Computed properties of Ni4InGaAl2 (Pmmm)

The starting structure is that of Co2GaAl (P4/mmm), with half of the Ga replaced by In and Co replaced by Ni in one ordered arrangement.

Method
PBEsol: plane-wave DFT (VASP), gave the structure
PET-OMat-S: machine-learned potential, relaxed for itself

Computing times, on virtual CPUs of a shared server
Method | k-points | One run
PBEsol (VASP) | 13×7×7 | 3 min on 1 CPU
r2SCAN (VASP) | 13×7×7 | 4.8 min on 6 CPUs
PET-OMat-S | n/a | under 1 s on 1 CPU
One run is the wall time to compute the 8-atom cell from scratch, at fixed geometry with those k-points, plus any analysis of its bands, orbitals and charges, which differs between methods.

The density of states is a broadened average over interpolated bands, and can be 20% or more from the value at the Fermi level itself. The properties listed below are for a state with no moment on Ni.

Structure
{"space_group": "Pmmm (No. 47)", "abc_angstrom": [2.896, 5.864, 5.925], "angles": [90, 90, 90], "sites": [["Al", "1a", 0, 0, 0], ["Al", "1e", 0, 0.5, 0], ["Ni", "4v", 0.5, 0.2354, 0.2337], ["Ga", "1c", 0, 0, 0.5], ["In", "1g", 0, 0.5, 0.5]]}

Properties
Property | PBEsol | PET-OMat-S
Formation energy (eV/atom) | −0.460 | −0.414
Volume per atom (Å³) | 12.58 | 13.01
Bulk modulus (GPa) | n/a | 141
Density of states at E_F (states/eV per atom) | 0.43 | n/a
Highest phonon at Γ (cm⁻¹) | n/a | 339

It has no band gap in PBEsol, and the states at the Fermi level are mainly Ni d.

Stability
At 0 K, local-orbital PBE in the program CP2K finds no imaginary vibration at the zone centre.